Relaxed structures: CdZn2O3

One point defect at a time was put into CdZn2O3: O vacancy (next to 4 Zn); Zn vacancy (site 2 of 2). The perfect cell has 24 atoms. Its lattice was held, and the atoms relaxed.

A neutral O vacancy (next to 4 Zn) in CdZn2O3 (P3m1), 24-atom cell, relaxed in PBE (GPAW):
{"group": "P3m1", "cell": {"a": 6.715, "c": 8.415}, "sites": [["Cd", "1c", "2/3", "1/3", 0.6618], ["Cd", "3d", 0.1649, 0.3297, 0.6775], ["O", "1b", "1/3", "2/3", 0.5623], ["O", "1c", "2/3", "1/3", 0.929], ["O", "3d", 0.0005, 0.5003, 0.2472], ["O", "3d", 0.1634, 0.3268, 0.9415], ["O", "3d", 0.3269, 0.1635, 0.5498], ["Zn", "1a", 0, 0, 0.046], ["Zn", "1b", "1/3", "2/3", 0.3277], ["Zn", "3d", 0.3295, 0.1647, 0.3167], ["Zn", "3d", 0.5005, 0.001, 0.009]]}

A neutral Zn vacancy (site 2 of 2) in CdZn2O3 (P3m1), 24-atom cell, spin-polarized, relaxed in PBE (GPAW):
{"group": "P3m1", "cell": {"a": 6.715, "c": 8.415}, "sites": [["Cd", "1b", "1/3", "2/3", 0.666], ["Cd", "3d", 0.3342, 0.1671, 0.6746], ["O", "1a", 0, 0, 0.5789], ["O", "1b", "1/3", "2/3", 0.9266], ["O", "1c", "2/3", "1/3", 0.2512], ["O", "3d", 0.1856, 0.3713, 0.2409], ["O", "3d", 0.3345, 0.1673, 0.9401], ["O", "3d", 0.5019, 0.0038, 0.5566], ["Zn", "1c", "2/3", "1/3", 0.0142], ["Zn", "3d", 0.1674, 0.3348, 0.0114], ["Zn", "3d", 0.5006, 0.0011, 0.3233]]}
